Crystal record: EuPd2Sb2 (P4/nmm)

The starting structure is Materials Project mp-504900.

Method
VASP relaxed the atoms and the lattice in PBE+U, with PBE PAW potentials (Pd, Sb, Eu), a 520 eV cutoff, Gaussian smearing of 0.1 eV, U = 6 eV on Eu f and 4×4×3 k-points along the computed cell's own vectors. The spins are collinear and spin–orbit coupling is left out, so no moment has an orbital part. An atom's moment is the part within a sphere round it, so the atoms' moments needn't add up to the cell's. In a test, a search of spin orders like the one below ended with antiparallel spins for three in four known antiferromagnets, and with parallel ones for seven in eight ferromagnets.

Computing times, on virtual CPUs of a shared server
Method | k-points | Work | Runs | Total CPU time
PBE+U (VASP) | 4×4×3 | 1 cell of 20 atoms, relaxed | 10 | 35 h
A total includes any relaxation, mostly from another method's geometry, and further runs for band edges, spin states, other properties or references, whose cells and meshes can differ.

The PBE+U formation energy is against the pure elements, each relaxed by the same method, and has no fitted corrections. In a test on known compounds, such values lay typically 0.05 eV per atom from measured enthalpies, and over 0.18 in one case of ten. It doesn't show whether the crystal is stable against other compounds.

Results
Property | Method and value
Net spin moment of the 20-atom cell | PBE+U gives 0.00 μB
Formation energy | PBE+U gives −0.779 eV/atom
Volume | PBE+U gives 23.69 Å³ per atom

In PBE+U the state given has antiparallel spins that cancel, and no gap or one of under 0.1 eV. Its spins started with sizes of 7 μB on Eu. The cell was doubled to hold this order. The crystal was first relaxed from a start with parallel spins, and two other patterns of signs were then tried at that geometry. The lower lay 2 meV per atom of Eu below the first state, so it was relaxed in its turn and is the one given. The first had parallel spins, with a net moment of 28.30 μB for this cell. So small a difference leaves the true order open. The relaxation kept the symmetry of the atoms and their starting spins. Any distortions of under 0.02 Å were then averaged out.

Structure
The crystal is tetragonal (P4/nmm). Its 20-atom cell in fractional coordinates:
a, b, c = 6.65, 6.65, 10.711 Å; α, β, γ = 90°, 90°, 90°
Pd 0 0 0
Pd 0.5 0 0
Pd 0.75 0.75 0.3718
Pd 0.75 0.25 0.6282
Pd 0.5 0.5 0
Pd 0 0.5 0
Pd 0.25 0.25 0.3718
Pd 0.25 0.75 0.6282
Sb 0 0 0.5
Sb 0.5 0 0.5
Sb 0.75 0.75 0.1247
Sb 0.75 0.25 0.8753
Sb 0.5 0.5 0.5
Sb 0 0.5 0.5
Sb 0.25 0.25 0.1247
Sb 0.25 0.75 0.8753
Eu 0.75 0.75 0.7585
Eu 0.75 0.25 0.2415
Eu 0.25 0.25 0.7585
Eu 0.25 0.75 0.2415

Spin moments in μB, in the same order of atoms:
PBE+U: 0.00 0.00 −0.01 −0.01 0.00 0.00 0.01 0.01 0.00 0.00 0.00 0.00 0.00 0.00 0.00 0.00 6.73 6.73 −6.73 −6.73

Experiment
The measured lattice constant a is 4.6243 Å (Schellenberg et al., 2010; one of 2 reports), while PBE+U gives 4.702 Å. The measured lattice constant c is 10.561 Å (Schellenberg et al., 2010; one of 2 reports), while PBE+U gives 10.711 Å. The measured magnetic order is antiferromagnetic (Das et al., 2010).